Relaxed structures: SnSi2O6

Biaxial strain was applied to SnSi2O6 in the (100) plane. Positive strain is tensile. Indices refer to the conventional cell of the ordered crystal (C2/c). The atoms and the rest of the lattice relaxed, so that the only stress is the imposed one.

SnSi2O6 (C2/c), relaxed in PBEsol (VASP):
{"group": "C2/c", "cell": {"a": 9.731, "b": 8.942, "c": 5.377, "beta": 109.57}, "sites": [["O", "8f", 0.1189, 0.0692, 0.1463], ["O", "8f", 0.1421, 0.4931, 0.9628], ["O", "8f", 0.1488, 0.244, 0.6977], ["Si", "8f", 0.1983, 0.4163, 0.7399], ["Sn", "4e", 0, 0.1088, 0.75]]}

SnSi2O6 (C2/c), -1% biaxial strain in the (100) plane, relaxed in PBEsol (VASP):
{"group": "C2/c", "cell": {"a": 9.777, "b": 8.852, "c": 5.324, "beta": 109.25}, "sites": [["O", "8f", 0.1182, 0.0714, 0.1485], ["O", "8f", 0.1429, 0.492, 0.962], ["O", "8f", 0.1502, 0.2415, 0.6946], ["Si", "8f", 0.2003, 0.4151, 0.7387], ["Sn", "4e", 0, 0.1095, 0.75]]}

SnSi2O6 (C2/c), -0.5% biaxial strain in the (100) plane, relaxed in PBEsol (VASP):
{"group": "C2/c", "cell": {"a": 9.753, "b": 8.897, "c": 5.351, "beta": 109.41}, "sites": [["O", "8f", 0.1186, 0.0703, 0.1474], ["O", "8f", 0.1425, 0.4926, 0.9623], ["O", "8f", 0.1495, 0.2427, 0.6962], ["Si", "8f", 0.1993, 0.4157, 0.7393], ["Sn", "4e", 0, 0.1091, 0.75]]}

SnSi2O6 (C2/c), +0.5% biaxial strain in the (100) plane, relaxed in PBEsol (VASP):
{"group": "C2/c", "cell": {"a": 9.709, "b": 8.987, "c": 5.404, "beta": 109.74}, "sites": [["O", "8f", 0.1193, 0.0682, 0.1452], ["O", "8f", 0.1417, 0.4936, 0.9633], ["O", "8f", 0.148, 0.2452, 0.6992], ["Si", "8f", 0.1973, 0.4169, 0.7405], ["Sn", "4e", 0, 0.1085, 0.75]]}

SnSi2O6 (C2/c), +1% biaxial strain in the (100) plane, relaxed in PBEsol (VASP):
{"group": "C2/c", "cell": {"a": 9.687, "b": 9.031, "c": 5.431, "beta": 109.91}, "sites": [["O", "8f", 0.1196, 0.0671, 0.1442], ["O", "8f", 0.1413, 0.494, 0.9638], ["O", "8f", 0.1473, 0.2464, 0.7005], ["Si", "8f", 0.1963, 0.4175, 0.7411], ["Sn", "4e", 0, 0.1083, 0.75]]}

SnSi2O6 (C2/c), +1% biaxial strain in the (100) plane, other dimensions held, relaxed in PBEsol (VASP):
{"group": "C2/c", "cell": {"a": 9.741, "b": 9.031, "c": 5.431, "beta": 109.75}, "sites": [["O", "8f", 0.1193, 0.0671, 0.1434], ["O", "8f", 0.1428, 0.4947, 0.9653], ["O", "8f", 0.1475, 0.2466, 0.7027], ["Si", "8f", 0.1975, 0.4174, 0.7431], ["Sn", "4e", 0, 0.1087, 0.75]]}
